Monoclinic Mo2W2ReS9Te from first principles

Mo2W2ReS9Te was built from Mo4ReS9Te (Cm; itself made from MoS2 by substitution) by replacing 50% of the Mo by W in an ordered pattern.

How was it computed?
We optimised the atoms and lattice with plane-wave r2SCAN+D3(BJ) in our DFT code, keeping the symmetry. For comparison we relaxed it with rVV10 (our DFT code) and the hybrid HSE06+D3(BJ) (our DFT code).

Computing times, on virtual CPUs of a shared AMD EPYC server
Method | k-points | One run
r2SCAN+D3(BJ) (our DFT code) | 9×9×3 | 1.9 min on 4 CPUs
r2SCAN+D3(BJ) (VASP) | 9×9×3 | not given
rVV10 (our DFT code) | 9×9×3 | 2.4 min on 2 CPUs
r2SCAN (our DFT code) | 9×9×3 | 2.5 min on 2 CPUs
mBEEF (VASP) | 9×9×3 | not given
HSEsol (our DFT code) | 9×9×3 | 3.5 min on 16 CPUs
HSE06+D3(BJ) (our DFT code) | 9×9×3 | 2 min on 16 CPUs
One run is the wall time to compute the 15-atom cell from scratch, at fixed geometry with those k-points, plus any analysis of its bands, orbitals and charges, which differs between methods.

r2SCAN+D3(BJ) tends to overstate a metal's moments. The formation energy's elemental references include the S8 molecule. HSE06+D3(BJ) (our DFT code): In tests on layered crystals, this functional made a layer's own lattice about 1% too small, and put the layers about 3% too close. HSE06+D3(BJ) tends to make a metal's bands too wide and its moments too large, so a GGA is often nearer to measurement. The density of states is a broadened average over interpolated bands, and can be 20% or more from the value at the Fermi level itself. The spins were started parallel, and another order may lie lower.

What does the calculation predict?
Property | r2SCAN+D3(BJ) | rVV10 | HSE06+D3(BJ)
Formation energy (eV/atom) | −0.811 | −0.716 | −0.827
Spin moment per atom (μB) | 0.06 | 0.04 | 0.07
Volume per atom (Å³) | 18.87 | 19.51 | 17.45
Density of states within 0.4 eV of E_F (states/eV per atom) | 0.30 | 0.41 | n/a

It has no band gap in r2SCAN+D3(BJ).

Where are the atoms?
The crystal is monoclinic (Cm). Its primitive cell in POSCAR format:
Mo2W2ReS9Te
1.0
0.5742 -3.1827 0
8.5974 3.1944 0.0875
-0.8466 -0.1527 9.6885
S W Mo Te Re
9 2 2 1 1
Direct
0.5303 0.0605 0.1809
0.4021 0.8042 0.9517
0.6024 0.2049 0.5554
0.9281 0.8563 0.3772
0.7999 0.5998 0.1525
0.1296 0.2592 0.9831
0 0 0.7534
0.3319 0.6638 0.5691
0.2005 0.4009 0.3454
0.999 0.9981 0.0006
0.2006 0.4012 0.591
0.398 0.7961 0.1975
0.5976 0.1952 0.8037
0.747 0.4941 0.8041
0.7969 0.5938 0.3963